Crystal record: Li2Ni2TeO6 (C2/m)

The starting structure is that of Li2Cu2TeO6 (C2/m), with Cu replaced by Ni.

VASP relaxed the atoms and the lattice in PBE+U, with PBE PAW potentials (Li_sv, O, Ni_pv, Te), a 520 eV cutoff, Gaussian smearing of 0.05 eV, U = 6.2 eV on Ni d and 5×5×5 k-points along the computed cell's own vectors. r2SCAN was run once at that geometry, with no U, from the same starting spins. The spins are collinear and spin–orbit coupling is left out, so no moment has an orbital part. An atom's moment is the part within a sphere round it, so the atoms' moments needn't add up to the cell's. In a test, such moments on V to Ni lay typically 0.2 to 0.4 μB from measured ordered moments. In a test, a search of spin orders like the one below ended with antiparallel spins for three in four known antiferromagnets, and with parallel ones for seven in eight ferromagnets.

Computing times, on virtual CPUs of a shared server
Method | k-points | Work | Runs | Total CPU time
PBE+U (VASP) | 5×5×5 | 1 cell of 11 atoms, relaxed | 12 | 2.1 h
r2SCAN (VASP) | 5×5×5 | 1 cell of 11 atoms, fixed geometry | 1 | 9.5 min
A total includes any relaxation, mostly from another method's geometry, and further runs for band edges, spin states, other properties or references, whose cells and meshes can differ.

The PBE+U formation energy is against the pure elements, each relaxed by the same method but with no U on Ni. It includes the fitted corrections of Wang et al. (2021) that the Materials Project uses: −0.687 eV for each O and −2.541 eV for each Ni. In a test on known compounds, such values lay typically 0.05 eV per atom from measured enthalpies, and over 0.18 in one case of ten. It doesn't show whether the crystal is stable against other compounds.

The crystal is monoclinic (C2/m). Its 11-atom cell in JSON:
{"lattice_angstrom": [[2.6403, -4.4712, 0.115], [2.6403, 4.4712, 0.115], [-2.0116, 0.0, 4.8362]], "species": ["Li", "Li", "O", "O", "O", "O", "O", "O", "Ni", "Ni", "Te"], "fractional": [[0.822, 0.178, 0.5], [0.178, 0.822, 0.5], [0.2308, 0.2308, 0.7797], [0.7692, 0.7692, 0.2203], [0.6146, 0.9372, 0.7778], [0.9372, 0.6146, 0.7778], [0.3854, 0.0628, 0.2222], [0.0628, 0.3854, 0.2222], [0.336, 0.664, 0.0], [0.664, 0.336, 0.0], [0.0, 0.0, 0.0]]}

Spin moments in μB, in the same order of atoms:
PBE+U: 0.00 0.00 0.00 0.00 0.00 0.00 0.00 0.00 1.77 −1.77 0.00
r2SCAN: 0.00 0.00 0.00 0.00 −0.01 0.01 0.01 −0.01 1.66 −1.66 0.00

Property | Method and value
Net spin moment of the 11-atom cell | PBE+U gives 0.00 μB, r2SCAN gives 0.00 μB
Formation energy | PBE+U gives −1.722 eV/atom
Volume | PBE+U gives 10.57 Å³ per atom

In PBE+U the state given has antiparallel spins that cancel, and a gap at the computed k-points. Its spins started with sizes of 1 μB on Ni. The crystal was first relaxed from a start with parallel spins, and two other patterns of signs were then tried at that geometry. The lower lay 1 meV per atom of Ni below the first state, so it was relaxed in its turn and is the one given. The first had parallel spins, with a net moment of 4.00 μB for this cell. So small a difference leaves the true order open. The relaxation kept the symmetry of the atoms and their starting spins. Any distortions of under 0.02 Å were then averaged out.